Relaxed structures: Ga

One point defect at a time was put into pure Ga: Ga vacancy; Ga interstitial; B interstitial. The perfect cell has 32 atoms. Its lattice was held, and the atoms relaxed.

Ga (Cmce), relaxed in PBE (GPAW):
{"group": "Cmce", "cell": {"a": 4.587, "b": 7.783, "c": 4.604}, "sites": [["Ga", "8f", 0, 0.1561, 0.0807]]}

A neutral Ga vacancy in Ga (Cmce), 32-atom cell, relaxed in PBE (GPAW):
31
Lattice="9.1749 0 0 0 0 9.2079 4.5875 -7.7826 4.6039" pbc="T T T"
Ga 6.881 -1.208 1.921
Ga 4.458 -2.583 2.597
Ga 9.304 -2.583 2.597
Ga 6.881 -2.705 4.138
Ga 2.294 -2.618 4.196
Ga 4.574 -6.524 4.269
Ga 9.188 -6.524 4.269
Ga 4.588 -1.216 4.939
Ga 9.174 -1.216 4.939
Ga 6.881 -5.106 5.027
Ga 11.469 -5.032 5.066
Ga 6.881 -1.204 6.499
Ga 4.669 -5.129 6.608
Ga 9.094 -5.129 6.608
Ga 2.294 -1.222 6.606
Ga 6.881 -7.357 7.018
Ga 11.469 -6.561 7.293
Ga 4.559 -2.663 7.292
Ga 9.204 -2.663 7.292
Ga 4.665 -6.56 8.841
Ga 9.097 -6.56 8.841
Ga 6.881 -2.579 8.837
Ga 2.294 -2.632 9.095
Ga 6.881 -5.096 9.383
Ga 11.469 -5.148 9.59
Ga 4.471 -1.158 9.614
Ga 9.292 -1.158 9.614
Ga 4.626 -5.057 11.158
Ga 9.137 -5.057 11.158
Ga 6.881 -6.519 11.848
Ga 11.469 -6.539 11.907

A neutral Ga interstitial in Ga (Cmce), 32-atom cell, relaxed in PBE (GPAW):
33
Lattice="9.1749 0 0 0 0 9.2079 4.5875 -7.7826 4.6039" pbc="T T T"
Ga 6.878 -1.183 1.942
Ga 2.29 -1.368 2.222
Ga 4.585 -2.693 2.737
Ga 9.169 -2.694 2.737
Ga 4.511 -6.507 4.178
Ga 9.244 -6.507 4.178
Ga 6.877 -2.605 4.201
Ga 2.29 -2.806 4.414
Ga 6.878 -7.775 4.609
Ga 6.878 -5.012 4.998
Ga 4.557 -1.199 5.008
Ga 9.199 -1.199 5.009
Ga 11.465 -5.223 5.069
Ga 4.597 -5.1 6.524
Ga 9.158 -5.1 6.524
Ga 2.29 -1.188 6.548
Ga 6.878 -1.202 6.467
Ga 6.877 -6.58 7.273
Ga 4.571 -2.668 7.297
Ga 9.184 -2.668 7.297
Ga 11.465 -6.566 7.354
Ga 4.611 -6.568 8.812
Ga 9.144 -6.569 8.812
Ga 2.29 -2.756 8.823
Ga 6.877 -2.544 8.752
Ga 6.878 -4.962 9.407
Ga 11.465 -5.163 9.62
Ga 4.656 -1.261 9.643
Ga 9.099 -1.262 9.643
Ga 4.582 -5.075 11.084
Ga 9.173 -5.075 11.084
Ga 6.877 -6.401 11.599
Ga 11.465 -6.585 11.878

A neutral B interstitial in Ga (Cmce), 32-atom cell, relaxed in PBE (GPAW):
33
Lattice="9.1749 0 0 0 0 9.2079 4.5875 -7.7826 4.6039" pbc="T T T"
Ga 6.856 -1.149 1.695
Ga 2.284 -1.441 1.906
Ga 4.607 -2.837 2.702
Ga 9.121 -2.79 2.78
Ga 6.839 -2.169 4.088
Ga 4.378 -6.92 4.267
Ga 9.314 -6.684 4.319
Ga 2.26 -2.716 4.259
Ga 7.556 -4.488 4.802
Ga 11.533 -5.135 4.989
Ga 4.461 -1.259 4.993
Ga 9.212 -1.113 4.974
B 6.172 -6.057 5.115
Ga 4.693 -5.069 6.377
Ga 9.373 -5.161 6.607
Ga 2.244 -1.201 6.592
Ga 6.848 -1.227 6.553
Ga 6.994 -6.738 7.045
Ga 9.108 -2.692 7.195
Ga 11.601 -6.59 7.293
Ga 4.583 -2.688 7.257
Ga 4.708 -6.517 8.708
Ga 2.263 -2.831 8.744
Ga 9.137 -6.644 8.807
Ga 6.825 -2.844 8.78
Ga 6.871 -5.252 9.587
Ga 11.467 -5.209 9.626
Ga 9.152 -1.549 9.605
Ga 4.519 -1.36 9.598
Ga 4.622 -5.296 11.172
Ga 9.064 -5.227 11.188
Ga 11.446 -6.59 11.893
Ga 6.844 -6.622 12.228
